Relaxed structures: TiTa2

Films of TiTa2 with (0001) faces were cut to different thicknesses. Each has the bulk's composition, and bare surfaces. Indices refer to the conventional cell of the ordered crystal (P-3m1). On the cubic axes of the simpler crystal in which Ti and Ta aren't told apart, (0001) is of the type {111}. The in-plane lattice was held at the bulk's, and all atoms relaxed.

The (0001) surface of TiTa2 (P-3m1), 5.7 Å film, relaxed in PBEsol (GPAW):
6
Lattice="4.6035 0 0 -2.3017 3.9867 0 0 0 17.8338" pbc="T T F"
Ta 2.302 1.329 6.948
Ti 0 0 7.508
Ta 0 2.658 8.226
Ta 2.302 1.329 9.608
Ti 0 0 10.326
Ta 0 2.658 10.886

The (0001) surface of TiTa2 (P-3m1), 8.5 Å film, relaxed in PBEsol (GPAW):
9
Lattice="4.6035 0 0 -2.3017 3.9867 0 0 0 20.6597" pbc="T T F"
Ta 2.302 1.329 6.893
Ti 0 0 7.619
Ta 0 2.658 8.339
Ta 2.302 1.329 9.474
Ti 0 0 10.33
Ta 0 2.658 11.186
Ta 2.302 1.329 12.32
Ti 0 0 13.04
Ta 0 2.658 13.766

The (0001) surface of TiTa2 (P-3m1), 11.3 Å film, relaxed in PBEsol (GPAW):
12
Lattice="4.6035 0 0 -2.3017 3.9867 0 0 0 23.4856" pbc="T T F"
Ta 2.302 1.329 6.942
Ti 0 0 7.491
Ta 0 2.658 8.31
Ta 2.302 1.329 9.497
Ti 0 0 10.378
Ta 0 2.658 11.255
Ta 2.302 1.329 12.23
Ti 0 0 13.107
Ta 0 2.658 13.989
Ta 2.302 1.329 15.175
Ti 0 0 15.995
Ta 0 2.658 16.543

The (0001) surface of TiTa2 (P-3m1), 14.1 Å film, relaxed in PBEsol (GPAW):
15
Lattice="4.6035 0 0 -2.3017 3.9867 0 0 0 26.3115" pbc="T T F"
Ta 2.302 1.329 6.939
Ti 0 0 7.468
Ta 0 2.658 8.303
Ta 2.302 1.329 9.492
Ti 0 0 10.378
Ta 0 2.658 11.231
Ta 2.302 1.329 12.205
Ti 0 0 13.156
Ta 0 2.658 14.107
Ta 2.302 1.329 15.081
Ti 0 0 15.934
Ta 0 2.658 16.819
Ta 2.302 1.329 18.008
Ti 0 0 18.843
Ta 0 2.658 19.372
